Computed properties of TiPt3Si2Ge2 (Pm)

The starting structure is that of PtSi (Pnma), with 1/4 of the Pt replaced by Ti and 1/2 of the Si replaced by Ge in one ordered arrangement.

PBE: plane-wave DFT (GPAW), gave the structure
PET-OMat-S: machine-learned potential, relaxed for itself

Computing times, on virtual CPUs of a shared server
Method | k-points | One run
PBE (GPAW) | 6×10×6 | 1.8 min on 6 CPUs
MS2 (VASP) | 6×10×6 | not given
PET-OMat-S | n/a | under 1 s on 1 CPU
One run is the wall time to compute the 8-atom cell from scratch, at fixed geometry with those k-points, plus any analysis of its bands, orbitals and charges, which differs between methods.

The density of states is a broadened average over interpolated bands, and can be 20% or more from the value at the Fermi level itself.

The crystal is monoclinic (Pm). Its primitive cell in POSCAR format:
TiPt3Si2Ge2
1.0
5.6607 0 -0.0038
0 3.6314 0
-0.0047 0 6.3275
Si Ti Ge Pt
2 1 2 3
Direct
0.6794 0 0.0653
0.3324 0.5 0.9271
0.4964 0.5 0.3046
0.1736 0 0.4157
0.8196 0.5 0.5886
0.4949 0 0.6946
0.0074 0 0.816
0.9964 0.5 0.1881

Property | PBE | PET-OMat-S
Formation energy (eV/atom) | −0.503 | −0.508
Volume per atom (Å³) | 16.26 | 16.21
Bulk modulus (GPa) | n/a | 138
Density of states at E_F (states/eV per atom) | 0.59 | n/a

It has no band gap in PBE, and the states at the Fermi level are mainly Ti d and Pt d.

At 0 K, PET-OMat-S finds no imaginary vibration in a supercell of 64 atoms.